Relaxed structures: Bi2In2Sb2Te9

In a sheet of Bi2In2Sb2Te9, one Bi atom in 4 was replaced by Mg, Cd or Sn. All runs used one cell of 30 atoms, in which the atoms and the in-plane lattice relaxed.

A sheet of Bi2In2Sb2Te9, relaxed in PBEsol:
30
Lattice="11.2846 0.0059 0 -1.6267 8.3908 0 0 0 20.4806" pbc="T T F"
Te 8.581 1.659 6.56
Te 4.346 3.019 6.609
Te 7.767 5.854 6.56
Te 3.533 7.215 6.609
Te 1.24 0.243 6.713
Te 0.426 4.439 6.713
Bi 6.074 1.175 8.236
Bi 5.261 5.371 8.236
In 1.986 2.564 8.289
Sb 9.312 3.978 8.275
In 1.173 6.76 8.289
Sb 8.498 8.173 8.275
Te 3.546 0.682 10.154
Te -0.407 2.098 10.24
Te 2.733 4.877 10.154
Te -1.22 6.293 10.24
Te 6.925 3.519 10.326
Te 6.111 7.715 10.326
Sb 1.16 0.223 12.205
In 8.485 1.637 12.192
Bi 4.397 3.026 12.244
Sb 0.346 4.419 12.205
In 7.671 5.833 12.192
Bi 3.584 7.222 12.244
Te 9.231 3.958 13.767
Te 8.418 8.153 13.767
Te 6.125 1.182 13.871
Te 1.891 2.543 13.921
Te 5.312 5.377 13.871
Te 1.077 6.738 13.921

Mg substituting for Bi in a sheet of Bi2In2Sb2Te9, 1 in 4, relaxed in PBEsol:
30
Lattice="11.2093 0.0155 0 -1.6085 8.2949 0 0 0 20.4806" pbc="T T F"
Te 7.702 5.785 6.527
Te 1.211 0.238 6.681
Te 8.364 1.618 6.676
Te 4.403 2.906 6.693
Te 0.413 4.376 6.699
Te 3.575 7.241 6.681
Sb 9.236 3.914 8.24
Bi 5.194 5.306 8.209
In 1.217 6.698 8.221
Sb 8.418 8.099 8.234
Mg 5.998 1.161 8.315
In 2.02 2.531 8.255
Te 3.604 0.692 10.146
Te -0.371 2.078 10.224
Te 2.715 4.838 10.175
Te -1.181 6.229 10.242
Te 6.86 3.382 10.305
Te 6.023 7.716 10.293
In 7.592 5.769 12.068
Sb 1.185 0.226 12.188
In 8.406 1.623 12.22
Sb 0.342 4.377 12.215
Bi 3.589 7.152 12.249
Bi 4.382 2.996 12.251
Te 8.392 8.038 13.731
Te 9.152 3.955 13.76
Te 6.072 1.179 13.942
Te 1.88 2.517 13.945
Te 5.328 5.334 13.884
Te 1.083 6.668 13.939

Cd substituting for Bi in a sheet of Bi2In2Sb2Te9, 1 in 4, relaxed in PBEsol:
30
Lattice="11.2299 0.0171 0 -1.6105 8.3023 0 0 0 20.4806" pbc="T T F"
Te 7.708 5.795 6.536
Te 8.452 1.631 6.634
Te 1.222 0.244 6.679
Te 4.358 2.956 6.708
Te 0.416 4.374 6.692
Te 3.529 7.146 6.672
Cd 6.034 1.13 8.168
Sb 9.257 3.93 8.229
Sb 8.456 8.104 8.243
In 1.988 2.531 8.292
Bi 5.209 5.313 8.259
In 1.171 6.689 8.256
Te 3.631 0.703 10.145
Te -0.369 2.088 10.219
Te 2.734 4.848 10.199
Te -1.164 6.233 10.231
Te 6.894 3.409 10.329
Te 6.045 7.746 10.3
Sb 1.218 0.235 12.136
In 7.564 5.766 12.072
Sb 0.349 4.377 12.228
In 8.4 1.626 12.264
Bi 4.395 3.004 12.261
Bi 3.599 7.164 12.257
Te 8.435 8.038 13.695
Te 9.173 3.975 13.761
Te 1.886 2.504 13.937
Te 5.318 5.345 13.912
Te 1.08 6.688 13.926
Te 6.074 1.182 13.97

Sn substituting for Bi in a sheet of Bi2In2Sb2Te9, 1 in 4, relaxed in PBEsol:
30
Lattice="11.2262 0.0047 0 -1.6192 8.3513 0 0 0 20.4806" pbc="T T F"
Te 7.718 5.823 6.513
Te 8.447 1.633 6.579
Te 1.233 0.259 6.674
Te 4.374 2.929 6.691
Te 0.445 4.41 6.67
Te 3.548 7.266 6.684
Sb 9.264 3.956 8.218
Bi 5.234 5.343 8.244
Sb 8.443 8.133 8.226
Sn 6.07 1.176 8.322
In 1.962 2.546 8.308
In 1.151 6.73 8.272
Te 3.583 0.685 10.163
Te -0.401 2.087 10.21
Te 2.737 4.863 10.16
Te -1.198 6.267 10.189
Te 6.894 3.477 10.309
Te 6.069 7.693 10.314
Sb 1.168 0.23 12.17
In 8.403 1.621 12.225
Sb 0.34 4.398 12.189
In 7.607 5.801 12.169
Bi 4.377 3.015 12.255
Bi 3.562 7.183 12.267
Te 9.181 3.945 13.762
Te 8.388 8.108 13.75
Te 6.069 1.171 13.928
Te 1.867 2.528 13.914
Te 5.29 5.352 13.908
Te 1.053 6.705 13.923
